Monoclinic AgNiCrF6 from first principles

The starting structure is that of TlNiCrF6 (Imma), with Tl replaced by Ag.

Method
VASP relaxed the atoms and the lattice in PBE+U, with PBE PAW potentials (F, Cr_pv, Ni_pv, Ag), a 520 eV cutoff, Gaussian smearing of 0.05 eV, U = 3.7 eV on Cr d, U = 6.2 eV on Ni d and 4×4×4 k-points along the computed cell's own vectors. r2SCAN was run once at that geometry, with no U, from the same starting spins. Its potential for Cr has the 3p shell in the core. The spins are collinear and spin–orbit coupling is left out, so no moment has an orbital part. An atom's moment is the part within a sphere round it, so the atoms' moments needn't add up to the cell's. In a test, such moments on V to Ni lay typically 0.2 to 0.4 μB from measured ordered moments. In a test, a search of spin orders like the one below ended with antiparallel spins for three in four known antiferromagnets, and with parallel ones for seven in eight ferromagnets.

Computing times, on virtual CPUs of a shared Intel Xeon server
Method | k-points | Work | Runs | Total CPU time
PBE+U (VASP) | 4×4×4 | 1 cell of 18 atoms, relaxed | 7 | 7.6 h
r2SCAN (VASP) | 4×4×4 | 1 cell of 18 atoms, fixed geometry | 1 | 3.1 h
A total includes any relaxation, mostly from another method's geometry, and further runs for band edges, spin states, other properties or references, whose cells and meshes can differ.

A machine-learned potential finds that the relaxed structure, once disturbed, distorts and gains about 36 meV per atom or more. The relaxed crystal lies within 0.1 Å of the higher symmetry Imma. In a test of crystals so near a higher symmetry, about one in twenty had stopped over 1 meV per atom short of its minimum. The PBE+U formation energy is against the pure elements, each relaxed by the same method but with no U on Cr or Ni. It includes the fitted corrections of Wang et al. (2021) that the Materials Project uses: −0.462 eV for each F, −1.999 eV for each Cr and −2.541 eV for each Ni. In a test on known compounds, such values lay typically 0.05 eV per atom from measured enthalpies, and over 0.18 in one case of ten. It doesn't show whether the crystal is stable against other compounds.

Structure
The crystal is monoclinic (C2/c). Its 18-atom cell in JSON:
{"lattice_angstrom": [[-3.6099, 3.6559, 5.251], [3.6099, -3.6559, 5.251], [3.6154, 3.6613, -5.251]], "species": ["F", "F", "F", "F", "F", "F", "F", "F", "F", "F", "F", "F", "Cr", "Cr", "Ni", "Ni", "Ag", "Ag"], "fractional": [[0.8143, 0.0643, 0.75], [0.4226, 0.6726, 0.75], [0.8272, 0.6834, 0.7513], [0.432, 0.0759, 0.7487], [0.8281, 0.0775, 0.1449], [0.4326, 0.6831, 0.3551], [0.1857, 0.9357, 0.25], [0.5774, 0.3274, 0.25], [0.1728, 0.3166, 0.2487], [0.568, 0.9241, 0.2513], [0.1719, 0.9225, 0.8551], [0.5674, 0.3169, 0.6449], [0.5, 0.0, 0.5], [0.0, 0.0, 0.0], [0.5, 0.0, 0.0], [0.5, 0.5, 0.5], [0.7931, 0.5431, 0.25], [0.2069, 0.4569, 0.75]]}

Spin moments in μB, in the same order of atoms:
PBE+U: 0.00 0.00 −0.02 0.02 0.02 −0.02 0.00 0.00 −0.02 0.02 0.02 −0.02 2.90 −2.90 1.84 −1.84 0.00 0.00
r2SCAN: 0.00 0.00 −0.04 0.04 0.02 −0.02 0.00 0.00 −0.04 0.04 0.02 −0.02 2.86 −2.86 1.76 −1.76 0.00 0.00

Results
Net spin moment of the 18-atom cell: PBE+U gives 0.00 μB, r2SCAN gives 0.00 μB
Formation energy: PBE+U gives −2.359 eV/atom
Volume: PBE+U gives 15.42 Å³ per atom

In PBE+U the state given has antiparallel spins that cancel, and a gap at the computed k-points. Its spins started with sizes of 4 μB on Cr and 3 μB on Ni. The crystal was first relaxed from a start with parallel spins, and two other patterns of signs were then tried at that geometry. The lower lay 2 meV per atom of Cr or Ni below the first state, so it was relaxed in its turn and is the one given. The first had parallel spins, with a net moment of 10.00 μB for this cell. So small a difference leaves the true order open. The relaxation kept the symmetry of the atoms and their starting spins. Any distortions of under 0.02 Å were then averaged out. The crystal started in the space group Imma and ended in C2/c. That change may belong to this one state at 0 K, and need not be seen in a sample.